Relaxed structures: ScZr2C3

One point defect at a time was put into ScZr2C3: C vacancy (next to 4 Sc and 2 Zr); Sc vacancy; B interstitial. The perfect cell has 30 atoms. Its lattice was held, and the atoms relaxed.

ScZr2C3 (I4/mmm), relaxed in LDA (VASP):
{"group": "I4/mmm", "cell": {"a": 3.274, "c": 13.882}, "sites": [["C", "2b", 0, 0, 0.5], ["C", "4e", 0, 0, 0.1671], ["Sc", "2a", 0, 0, 0], ["Zr", "4e", 0, 0, 0.3345]]}

A neutral C vacancy (next to 4 Sc and 2 Zr) in ScZr2C3 (I4/mmm), 30-atom cell, relaxed in LDA (VASP):
{"group": "I4/m", "cell": {"a": 7.322, "c": 13.882}, "sites": [["C", "4e", 0, 0, 0.1684], ["C", "8h", 0.1074, 0.699, 0], ["C", "16i", 0.0987, 0.7029, 0.3341], ["Sc", "2a", 0, 0, 0], ["Sc", "8h", 0.1062, 0.6837, 0.5], ["Zr", "4e", 0, 0, 0.3241], ["Zr", "16i", 0.1037, 0.698, 0.1642]]}

A neutral Sc vacancy in ScZr2C3 (I4/mmm), 30-atom cell, relaxed in LDA (VASP):
{"group": "I4/m", "cell": {"a": 7.322, "c": 13.882}, "sites": [["C", "2b", 0, 0, 0.5], ["C", "4e", 0, 0, 0.1748], ["C", "8h", 0.1079, 0.6825, 0], ["C", "16i", 0.1033, 0.6982, 0.3335], ["Sc", "8h", 0.1068, 0.6996, 0.5], ["Zr", "4e", 0, 0, 0.3357], ["Zr", "16i", 0.0985, 0.7023, 0.165]]}

A neutral B interstitial in ScZr2C3 (I4/mmm), 30-atom cell, relaxed in LDA (VASP):
31
Lattice="3.2744 6.5489 0 6.5489 -3.2744 0 1.6372 -4.9117 -6.9412" pbc="T T T"
C 10.06 -3.219 -6.878
C 6.312 0.05 -6.878
B 4.912 0.053 -6.163
Zr 3.274 -3.222 -4.68
Zr 6.547 -3.225 -4.684
C 8.186 -1.584 -4.65
C 4.909 -1.537 -4.707
Zr 9.825 0.056 -4.684
C 4.915 1.643 -4.707
C 4.921 -4.852 -4.64
C 8.177 -4.865 -4.64
Zr 3.219 0.05 -4.589
Zr 6.605 0.055 -4.589
C 6.538 -3.203 -2.371
C 3.286 3.308 -2.371
Zr 1.607 -1.598 -2.319
Zr 4.882 -1.564 -2.332
Zr 8.186 -1.584 -2.339
C 3.252 0.039 -2.317
C 6.571 0.067 -2.317
Zr 4.942 1.67 -2.332
Zr 8.217 1.704 -2.319
C 6.549 3.327 -2.33
Sc 6.517 -2.944 -0.131
Sc 3.307 3.049 -0.131
C 4.846 -1.547 -0.035
Sc 3.241 0.017 -0.013
Sc 6.582 0.089 -0.013
C 1.637 1.69 -0.029
C 4.977 1.652 -0.035
Sc 6.549 3.327 -0.012
